Triclinic Cu4Hg2Si2Te5S3 from first principles

Cu4Hg2Si2Te5S3 was modelled from Cu2HgSiS4 (Pmn21) by replacing 62.5% of the S by Te in an ordered pattern.

The geometry is from HSE06 (VASP, 500 eV cutoff). Values from r2SCAN (VASP) follow a separate relaxation.

Computing times, on virtual CPUs of a shared Intel Xeon server
Method | k-points | One run
HSE06 (VASP) | 2×2×2 | 7.1 min on 16 CPUs
r2SCAN (VASP) | 3×4×4 | 3.9 min on 16 CPUs
TASK (VASP) | 3×4×4 | 5.4 min on 8 CPUs
r2SCAN0 (VASP) | 2×2×2 | 3.3 min on 16 CPUs
One run is the wall time to compute the 16-atom cell from scratch, at fixed geometry with those k-points, plus any analysis of its bands, orbitals and charges, which differs between methods. Semilocal runs correct the energies, forces and stresses of HSE06 (VASP) for a coarse k-mesh, and a single run's time leaves them out.

Spin-orbit coupling is left out of the properties listed below, though the crystal holds Hg and Te. The formation energy's elemental references include the S8 molecule. The HSE06 k-mesh is coarse, which can put its gap about 0.1 eV off.

Triclinic, P1 (No. 1), with a = 6.801 Å, b = 6.989 Å, c = 8.477 Å, α = 90.3°, β = 90.6°, γ = 90.1°
Si (0.022, 0.687, 0.023), (0.531, 0.295, 0.495)
Te (0.089, 0.332, 0.003), (0.604, 0.650, 0.479), (0.653, 0.721, 0.990), (0.159, 0.273, 0.484), (0.150, 0.855, 0.779)
S (0.637, 0.171, 0.705), (0.127, 0.830, 0.228), (0.629, 0.151, 0.282)
Cu (0.971, 0.180, 0.735), (0.530, 0.859, 0.724), (0.970, 0.128, 0.244), (0.468, 0.854, 0.236)
Hg (0.486, 0.376, 0.067), (0.008, 0.636, 0.526)

Method | Band gap (eV) | Formation energy (eV/atom) | Volume per atom (Å³)
HSE06 | 1.20 | −0.305 | 25.18
r2SCAN | 0.47 | −0.247 | 24.84

In HSE06 the gap is direct; the valence edge is mainly Te p and Cu d. r2SCAN0 typically makes a semiconductor's gap 0.7 eV too wide. The hybrid r2SCAN0 in the program VASP disagrees on the band gap, giving 2.01 eV. PBEsol in the program Quantum ESPRESSO disagrees on the band gap, giving 0.16 eV.

At 0 K, the machine-learned potential PET-MAD-S 1.6+D3(BJ) finds no imaginary vibration in a supercell of 64 atoms. Its HSE06 energy of mixing from Cu2HgSiS4 and Cu2HgSiTe4 in the Pmn21 structure is +36 meV/atom.